Relaxed structures: Hf5ZrN5

One point defect at a time was put into Hf5ZrN5: N vacancy (site 1 of 3); Hf vacancy (site 3 of 3). The perfect cell has 33 atoms. Its lattice was held, and the atoms relaxed.

Hf5ZrN5 (C2/m), relaxed in r2SCAN:
{"group": "C2/m", "cell": {"a": 10.098, "b": 4.578, "c": 6.376, "beta": 108.61}, "sites": [["Hf", "2a", 0, 0, 0], ["Hf", "4i", 0.1683, 0.5, 0.3351], ["Hf", "4i", 0.1691, 0.5, 0.8323], ["N", "2d", 0, 0.5, 0.5], ["N", "4i", 0.1687, 0, 0.8357], ["N", "4i", 0.1714, 0, 0.336], ["Zr", "2c", 0, 0, 0.5]]}

Hf5ZrN5 (C2/m), relaxed in PBEsol:
{"group": "C2/m", "cell": {"a": 10.044, "b": 4.542, "c": 6.349, "beta": 108.6}, "sites": [["Hf", "2a", 0, 0, 0], ["Hf", "4i", 0.1693, 0.5, 0.3371], ["Hf", "4i", 0.1701, 0.5, 0.8314], ["N", "2d", 0, 0.5, 0.5], ["N", "4i", 0.1682, 0, 0.8361], ["N", "4i", 0.1702, 0, 0.3347], ["Zr", "2c", 0, 0, 0.5]]}

A neutral N vacancy (site 1 of 3) in Hf5ZrN5 (C2/m), 33-atom cell, relaxed in r2SCAN:
{"group": "P-1", "cell": {"a": 7.13, "b": 7.849, "c": 8.524, "alpha": 108.44, "beta": 90.47, "gamma": 110.83}, "sites": [["Hf", "1b", 0, 0, 0.5], ["Hf", "2i", 0.0521, 0.8822, 0.1083], ["Hf", "2i", 0.1162, 0.7839, 0.7273], ["Hf", "2i", 0.2181, 0.5552, 0.9419], ["Hf", "2i", 0.2862, 0.4463, 0.5603], ["Hf", "2i", 0.3297, 0.3322, 0.17], ["Hf", "2i", 0.3873, 0.2198, 0.7733], ["Hf", "2i", 0.4499, 0.1114, 0.3905], ["N", "2i", 0.0506, 0.3852, 0.1062], ["N", "2i", 0.1144, 0.278, 0.7241], ["N", "2i", 0.2208, 0.0555, 0.9441], ["N", "2i", 0.2834, 0.9497, 0.5597], ["N", "2i", 0.3332, 0.8326, 0.1661], ["N", "2i", 0.3869, 0.722, 0.7766], ["N", "2i", 0.4467, 0.6112, 0.3898], ["Zr", "1d", 0.5, 0, 0], ["Zr", "2i", 0.1662, 0.6659, 0.3344]]}

A neutral N vacancy (site 1 of 3) in Hf5ZrN5 (C2/m), 33-atom cell, relaxed in PBEsol:
{"group": "P-1", "cell": {"a": 7.095, "b": 7.806, "c": 8.463, "alpha": 108.32, "beta": 90.4, "gamma": 110.97}, "sites": [["Hf", "1b", 0, 0, 0.5], ["Hf", "2i", 0.0515, 0.8808, 0.1074], ["Hf", "2i", 0.1178, 0.7844, 0.7283], ["Hf", "2i", 0.2169, 0.5554, 0.9415], ["Hf", "2i", 0.2876, 0.4472, 0.5618], ["Hf", "2i", 0.3298, 0.3315, 0.1694], ["Hf", "2i", 0.3863, 0.2184, 0.7723], ["Hf", "2i", 0.4511, 0.1111, 0.3907], ["N", "2i", 0.052, 0.3857, 0.1078], ["N", "2i", 0.1135, 0.2779, 0.7228], ["N", "2i", 0.2206, 0.0556, 0.9442], ["N", "2i", 0.2811, 0.948, 0.5588], ["N", "2i", 0.3334, 0.8324, 0.1662], ["N", "2i", 0.3871, 0.7214, 0.7762], ["N", "2i", 0.4456, 0.6101, 0.3896], ["Zr", "1d", 0.5, 0, 0], ["Zr", "2i", 0.168, 0.6673, 0.3327]]}

A neutral Hf vacancy (site 3 of 3) in Hf5ZrN5 (C2/m), 33-atom cell, relaxed in r2SCAN:
32
Lattice="-3.0135 -2.289 -6.0432 2.0357 4.578 -6.0422 5.0492 -6.867 0.001" pbc="T T T"
Hf 2.014 -2.295 -11.07
N -0.002 2.295 -10.157
Hf 0.056 0.033 -10.03
Zr 3.128 -4.578 -9.053
N 3.059 -2.292 -9.06
N -1.99 0.004 -9.055
Zr 3.021 0.042 -9.039
N 1.01 -4.577 -8.065
Hf 1.016 -2.334 -8.075
N 1.018 -0.088 -8.034
Hf 4.127 -2.345 -7.08
Hf -0.9 0.04 -7.079
N 4.004 -4.594 -6.985
N -0.982 -2.291 -7.04
N 4.062 0.024 -7.037
Hf 2.038 -0.003 -6.061
Hf 1.991 -4.577 -6.001
N 5.09 -2.322 -5.066
N 0.005 0.012 -5.052
N -0.021 -4.564 -5.032
Hf 4.993 -4.591 -5.042
Hf -0.077 -2.274 -4.955
Hf 3.071 -6.903 -3.964
N 3.075 -4.578 -4.004
Hf 3.089 -2.282 -4.033
N 3.077 0.005 -4.006
N 1.087 -2.288 -3.044
Zr 0.996 -0.035 -3.027
N 4.02 -6.787 -2.023
Hf 4.026 -4.532 -2.026
Hf 2.045 -2.274 -1.045
Hf 5.022 -6.876 -0.074

A neutral Hf vacancy (site 3 of 3) in Hf5ZrN5 (C2/m), 33-atom cell, relaxed in PBEsol:
32
Lattice="-2.9963 -2.2708 -6.0173 2.0256 4.5417 -6.0171 5.0219 -6.8125 0.0002" pbc="T T T"
Hf 1.994 -2.276 -11.018
N 0 2.276 -10.107
Hf 0.061 0.034 -9.973
Zr 3.104 -4.543 -9.017
N 3.042 -2.275 -9.023
N -1.979 0.004 -9.018
Zr 3.011 0.036 -9.002
Hf 1.006 -2.312 -8.051
N 1.011 -4.54 -8.024
N 1.017 -0.07 -7.998
Hf 4.114 -2.323 -7.055
N 3.986 -4.554 -6.962
N -0.976 -2.272 -7.005
Hf -0.892 0.038 -7.05
N 4.04 0.017 -7.004
Hf 1.983 -4.542 -5.98
Hf 2.024 0.004 -6.038
Hf 4.963 -4.553 -5.022
N -0.015 -4.53 -5.014
N 5.064 -2.295 -5.047
N 0.01 0.007 -5.029
Hf -0.079 -2.258 -4.933
N 3.05 -4.543 -3.997
Hf 3.079 -2.266 -4.002
N 3.053 0.004 -3.998
Hf 3.06 -6.847 -3.942
N 1.074 -2.269 -3.033
Zr 0.994 -0.029 -3.011
N 4.003 -6.748 -2.013
Hf 4.001 -4.498 -2.033
Hf 2.039 -2.259 -1.047
Hf -0.027 -0.014 -0.074
